Relaxed structures: Mo2Cr3Fe

One point defect at a time was put into Mo2Cr3Fe: Cr vacancy; Cr-on-Fe antisite; C interstitial. The perfect cell has 24 atoms. Its lattice was held, and the atoms relaxed.

A neutral Cr vacancy in Mo2Cr3Fe (R-3m), 24-atom cell, spin-polarized, relaxed in PBEsol:
{"group": "C2/m", "cell": {"a": 9.55, "b": 9.338, "c": 6.678, "beta": 91.79}, "sites": [["Cr", "2b", 0, 0.5, 0], ["Cr", "4f", 0.25, 0.25, 0.5], ["Cr", "8j", 0.1117, 0.1197, 0.2274], ["Cr", "8j", 0.1222, 0.3724, 0.2521], ["Fe", "4h", 0, 0.2475, 0.5], ["Fe", "4i", 0.2379, 0, 0.9909], ["Mo", "4i", 0.1262, 0, 0.6209], ["Mo", "4i", 0.1319, 0.5, 0.6277], ["Mo", "8j", 0.1286, 0.2525, 0.8733]]}

A neutral Cr-on-Fe antisite in Mo2Cr3Fe (R-3m), 24-atom cell, relaxed in PBEsol:
{"group": "R-3m", "cell": {"a": 9.338, "c": 11.823}, "sites": [["Cr", "3a", 0, 0, 0], ["Cr", "18g", 0, 0.2503, 0.5], ["Cr", "18h", 0.0836, 0.1673, 0.167], ["Fe", "9e", 0, 0.5, 0], ["Mo", "6c", 0, 0, 0.3758], ["Mo", "18h", 0.0017, 0.5009, 0.3755]]}

A neutral C interstitial in Mo2Cr3Fe (R-3m), 24-atom cell, relaxed in PBEsol:
25
Lattice="4.6692 -2.6958 3.941 -4.6692 -2.6958 3.941 0 -5.3915 -3.941" pbc="T T T"
Cr -0.01 -6.68 -1.952
Mo -0.03 -2.726 -0.554
Mo -2.294 -6.78 -0.486
Mo 2.497 -6.61 -0.544
Fe 0.589 -7.93 -0.036
Fe -2.3 -4.021 0.039
Mo 0.007 -5.324 0.523
Cr -1.116 -7.385 1.843
Cr 1.215 -3.445 1.942
Cr -3.507 -7.378 1.982
Cr 3.516 -7.397 1.96
Cr -2.326 -5.395 1.962
Cr 2.375 -5.391 1.956
Cr 1.235 -7.38 2.064
Cr -1.138 -3.323 2.082
Mo -0.021 -5.272 3.469
Fe 0.015 -10.728 3.914
Fe -2.262 -6.743 3.899
C -1.03 -3.171 4.101
Mo 0.052 -8.053 4.39
Mo -2.622 -4.205 4.487
Mo 2.442 -4.087 4.457
Cr 0.003 -4.015 5.806
Cr -1.12 -6.07 5.908
Cr 1.159 -6.063 5.904
